Relaxed structures: NiSi2

In NiSi2, one Ni atom in 16 was replaced by In or Pb. All runs used one cell of 48 atoms, in which the atoms and the lattice relaxed.

In substituting for Ni in NiSi2 (Fm-3m), 1 in 16, relaxed in r2SCAN (our DFT code):
{"group": "Im-3m", "cell": {"a": 10.912}, "sites": [["In", "2a", 0, 0, 0], ["Ni", "6b", 0, 0, 0.5], ["Ni", "24h", 0, 0.2548, 0.2548], ["Si", "16f", 0.1391, 0.1391, 0.1391], ["Si", "48k", 0.1233, 0.1233, 0.3766]]}

In substituting for Ni in NiSi2 (Fm-3m), 1 in 16, relaxed in PBEsol (our DFT code):
{"group": "Im-3m", "cell": {"a": 10.913}, "sites": [["In", "2a", 0, 0, 0], ["Ni", "6b", 0, 0, 0.5], ["Ni", "24h", 0, 0.2547, 0.2547], ["Si", "16f", 0.1388, 0.1388, 0.1388], ["Si", "48k", 0.1234, 0.1234, 0.3765]]}

In substituting for Ni in NiSi2 (Fm-3m), 1 in 16, relaxed in BEEF-vdW (VASP):
{"group": "Im-3m", "cell": {"a": 11.044}, "sites": [["In", "2a", 0, 0, 0], ["Ni", "6b", 0, 0, 0.5], ["Ni", "24h", 0, 0.2558, 0.2558], ["Si", "16f", 0.1394, 0.1394, 0.1394], ["Si", "48k", 0.1231, 0.1231, 0.3761]]}

In substituting for Ni in NiSi2 (Fm-3m), 1 in 16, relaxed in r2SCAN+rVV10 (our DFT code):
{"group": "Im-3m", "cell": {"a": 10.892}, "sites": [["In", "2a", 0, 0, 0], ["Ni", "6b", 0, 0, 0.5], ["Ni", "24h", 0, 0.2547, 0.2547], ["Si", "16f", 0.139, 0.139, 0.139], ["Si", "48k", 0.1233, 0.1233, 0.3765]]}

In substituting for Ni in NiSi2 (Fm-3m), 1 in 16, relaxed in HSE06 (our DFT code):
{"group": "Im-3m", "cell": {"a": 10.905}, "sites": [["In", "2a", 0, 0, 0], ["Ni", "6b", 0, 0, 0.5], ["Ni", "24h", 0, 0.2558, 0.2558], ["Si", "16f", 0.1393, 0.1393, 0.1393], ["Si", "48k", 0.1231, 0.1231, 0.3764]]}

Pb substituting for Ni in NiSi2 (Fm-3m), 1 in 16, relaxed in r2SCAN (our DFT code):
{"group": "Im-3m", "cell": {"a": 10.95}, "sites": [["Ni", "6b", 0, 0, 0.5], ["Ni", "24h", 0, 0.2555, 0.2555], ["Pb", "2a", 0, 0, 0], ["Si", "16f", 0.1427, 0.1427, 0.1427], ["Si", "48k", 0.1229, 0.3769, 0.3769]]}

Pb substituting for Ni in NiSi2 (Fm-3m), 1 in 16, relaxed in PBEsol (our DFT code):
{"group": "Im-3m", "cell": {"a": 10.949}, "sites": [["Ni", "6b", 0, 0, 0.5], ["Ni", "24h", 0, 0.2552, 0.2552], ["Pb", "2a", 0, 0, 0], ["Si", "16f", 0.1425, 0.1425, 0.1425], ["Si", "48k", 0.1229, 0.3768, 0.3768]]}

Pb substituting for Ni in NiSi2 (Fm-3m), 1 in 16, relaxed in BEEF-vdW (VASP):
{"group": "Im-3m", "cell": {"a": 11.081}, "sites": [["Ni", "6b", 0, 0, 0.5], ["Ni", "24h", 0, 0.2561, 0.2561], ["Pb", "2a", 0, 0, 0], ["Si", "16f", 0.1432, 0.1432, 0.1432], ["Si", "48k", 0.1229, 0.1229, 0.3767]]}

Pb substituting for Ni in NiSi2 (Fm-3m), 1 in 16, relaxed in r2SCAN+rVV10 (our DFT code):
{"group": "Im-3m", "cell": {"a": 10.928}, "sites": [["Ni", "6b", 0, 0, 0.5], ["Ni", "24h", 0, 0.2554, 0.2554], ["Pb", "2a", 0, 0, 0], ["Si", "16f", 0.1425, 0.1425, 0.1425], ["Si", "48k", 0.1229, 0.3769, 0.3769]]}

Pb substituting for Ni in NiSi2 (Fm-3m), 1 in 16, relaxed in HSE06 (our DFT code):
{"group": "Im-3m", "cell": {"a": 10.939}, "sites": [["Ni", "6b", 0, 0, 0.5], ["Ni", "24h", 0, 0.2565, 0.2565], ["Pb", "2a", 0, 0, 0], ["Si", "16f", 0.1426, 0.1426, 0.1426], ["Si", "48k", 0.1229, 0.1229, 0.377]]}
